Computed properties of La6GaSb2 (P-62m)

The starting structure is a calculated one from the Alexandria database (agm002275922).

The geometry is from r2SCAN (our DFT code, 500 eV cutoff) under symmetry constraints. Single-point runs followed with the hybrid HSE06 (our DFT code). Values from PBEsol (our DFT code) and the machine-learned potential SevenNet-l3i5 follow a separate relaxation.

Computing times, on virtual CPUs of a shared AMD EPYC server
Method | k-points | One run
r2SCAN (our DFT code) | 4×4×7 | 76 s on 1 CPU
r2SCAN (VASP) | 4×4×7 | not given
PBEsol (our DFT code) | 4×4×7 | 44 s on 1 CPU
r2SCAN+D3(BJ)-ATM+SOC (our DFT code) | 4×4×7 | 99 s on 2 CPUs
HSE06 (our DFT code) | 4×4×7 | 2.1 min on 6 CPUs
HISS (our DFT code) | 4×4×7 | 2.1 min on 6 CPUs
SevenNet-l3i5 | n/a | under 1 s on 1 CPU
One run is the wall time to compute the 9-atom cell from scratch, at fixed geometry with those k-points, plus any analysis of its bands, orbitals and charges, which differs between methods.

HSE06 tends to make a metal's bands too wide and its moments too large, so a GGA is often nearer to measurement. The density of states is a broadened average over interpolated bands, and can be 20% or more from the value at the Fermi level itself.

The crystal is hexagonal (P-62m). Its primitive cell in POSCAR format:
La6GaSb2
1.0
8.6437 0 0
-4.3218 7.4856 0
0 0 4.4851
Ga Sb La
1 2 6
Direct
0 0 0
0.3333 0.6667 0.5
0.6667 0.3333 0.5
0.431 0 0
0.569 0.569 0
0 0.431 0
0.7551 0 0.5
0.2449 0.2449 0.5
0 0.7551 0.5

At 0 K, PBEsol finds no imaginary vibration at the zone centre.

Property | r2SCAN | HSE06 | PBEsol | SevenNet-l3i5
Formation energy (eV/atom) | −0.851 | n/a | −0.744 | −0.783
Volume per atom (Å³) | 32.24 | n/a | 30.50 | 32.54
Bulk modulus (GPa) | n/a | n/a | 53 | 57
Density of states at E_F (states/eV per atom) | 1.17 | 0.96 | 1.16 | n/a
Shear modulus (GPa) | n/a | n/a | 21 | 14
Debye temperature from elasticity (K) | n/a | n/a | 184 | 153
Highest phonon at Γ (cm⁻¹) | n/a | n/a | 190 | 150

It has no band gap in r2SCAN, and the states at the Fermi level are mainly La d. It has none in HSE06 or HISS either.